Relaxed structures: RbLi2H3

In RbLi2H3, one Li atom in 8 was replaced by Mg, Zn or Cd. All runs used one cell of 24 atoms, in which the atoms and the lattice relaxed.

RbLi2H3 (P-3m1), relaxed in r2SCAN (VASP) (doubtful):
{"group": "P-3m1", "cell": {"a": 3.301, "c": 8.456}, "sites": [["H", "1b", 0, 0, 0.5], ["H", "2d", "1/3", "2/3", 0.7668], ["Li", "2d", "1/3", "2/3", 0.3674], ["Rb", "1a", 0, 0, 0]]}

Mg substituting for Li in RbLi2H3 (P-3m1), 1 in 8, spin-polarized, relaxed in r2SCAN (VASP) (doubtful):
{"group": "P3m1", "cell": {"a": 6.564, "c": 8.576}, "sites": [["H", "1a", 0, 0, 0.2383], ["H", "1b", "1/3", "2/3", 0.7519], ["H", "1c", "2/3", "1/3", 0.5091], ["H", "3d", 0.0032, 0.5016, 0.2452], ["H", "3d", 0.1517, 0.3035, 0.5068], ["H", "3d", 0.3133, 0.1567, 0.7591], ["Li", "1b", "1/3", "2/3", 0.3473], ["Li", "3d", 0.3333, 0.1666, 0.3585], ["Li", "3d", 0.5017, 0.0034, 0.6336], ["Mg", "1a", 0, 0, 0.638], ["Rb", "1c", "2/3", "1/3", 0.0018], ["Rb", "3d", 0.1668, 0.3335, 0.0014]]}

Mg substituting for Li in RbLi2H3 (P-3m1), 1 in 8, spin-polarized, relaxed in PBE (GPAW):
{"group": "P3m1", "cell": {"a": 6.642, "c": 8.57}, "sites": [["H", "1a", 0, 0, 0.2372], ["H", "1b", "1/3", "2/3", 0.75], ["H", "1c", "2/3", "1/3", 0.511], ["H", "3d", 0.0046, 0.5023, 0.2458], ["H", "3d", 0.1505, 0.301, 0.5053], ["H", "3d", 0.3132, 0.1566, 0.7595], ["Li", "1b", "1/3", "2/3", 0.3455], ["Li", "3d", 0.3304, 0.1652, 0.3597], ["Li", "3d", 0.5033, 0.0065, 0.6335], ["Mg", "1a", 0, 0, 0.6376], ["Rb", "1c", "2/3", "1/3", 0.0038], ["Rb", "3d", 0.1667, 0.3335, 0.0013]]}

Zn substituting for Li in RbLi2H3 (P-3m1), 1 in 8, relaxed in r2SCAN (VASP) (doubtful):
{"group": "P3m1", "cell": {"a": 6.923, "c": 8.232}, "sites": [["H", "1a", 0, 0, 0.2166], ["H", "1b", "1/3", "2/3", 0.7242], ["H", "1c", "2/3", "1/3", 0.5006], ["H", "3d", 0.0308, 0.5154, 0.2489], ["H", "3d", 0.1275, 0.255, 0.5087], ["H", "3d", 0.3959, 0.198, 0.779], ["Li", "1b", "1/3", "2/3", 0.3395], ["Li", "3d", 0.2921, 0.1461, 0.3659], ["Li", "3d", 0.5323, 0.0647, 0.6486], ["Rb", "1c", "2/3", "1/3", 0.0576], ["Rb", "3d", 0.1679, 0.3358, 0.9662], ["Zn", "1a", 0, 0, 0.6099]]}

Zn substituting for Li in RbLi2H3 (P-3m1), 1 in 8, relaxed in PBE (GPAW):
{"group": "P3m1", "cell": {"a": 7.118, "c": 8.153}, "sites": [["H", "1a", 0, 0, 0.2167], ["H", "1b", "1/3", "2/3", 0.7237], ["H", "1c", "2/3", "1/3", 0.501], ["H", "3d", 0.0343, 0.5172, 0.2494], ["H", "3d", 0.1253, 0.2505, 0.5086], ["H", "3d", 0.4019, 0.2009, 0.7806], ["Li", "1b", "1/3", "2/3", 0.3369], ["Li", "3d", 0.285, 0.1425, 0.3662], ["Li", "3d", 0.5384, 0.0767, 0.6494], ["Rb", "1c", "2/3", "1/3", 0.0651], ["Rb", "3d", 0.1678, 0.3356, 0.9617], ["Zn", "1a", 0, 0, 0.6092]]}

Cd substituting for Li in RbLi2H3 (P-3m1), 1 in 8, relaxed in r2SCAN (VASP) (doubtful):
{"group": "P3m1", "cell": {"a": 6.663, "c": 8.539}, "sites": [["Cd", "1a", 0, 0, 0.6366], ["H", "1a", 0, 0, 0.2276], ["H", "1b", "1/3", "2/3", 0.7526], ["H", "1c", "2/3", "1/3", 0.5004], ["H", "3d", 0.0138, 0.5069, 0.2418], ["H", "3d", 0.1524, 0.3048, 0.5014], ["H", "3d", 0.359, 0.1795, 0.7686], ["Li", "1b", "1/3", "2/3", 0.3471], ["Li", "3d", 0.3236, 0.1618, 0.3614], ["Li", "3d", 0.5126, 0.0252, 0.6406], ["Rb", "1c", "2/3", "1/3", 0.0306], ["Rb", "3d", 0.1672, 0.3344, 0.9879]]}

Cd substituting for Li in RbLi2H3 (P-3m1), 1 in 8, relaxed in PBE (GPAW):
{"group": "P3m1", "cell": {"a": 6.895, "c": 8.507}, "sites": [["Cd", "1a", 0, 0, 0.6277], ["H", "1a", 0, 0, 0.2207], ["H", "1b", "1/3", "2/3", 0.7477], ["H", "1c", "2/3", "1/3", 0.5057], ["H", "3d", 0.024, 0.512, 0.2405], ["H", "3d", 0.1427, 0.2854, 0.4958], ["H", "3d", 0.3853, 0.1926, 0.7777], ["Li", "1b", "1/3", "2/3", 0.3381], ["Li", "3d", 0.3032, 0.1516, 0.3626], ["Li", "3d", 0.527, 0.0541, 0.6494], ["Rb", "1c", "2/3", "1/3", 0.0494], ["Rb", "3d", 0.1675, 0.3351, 0.9777]]}
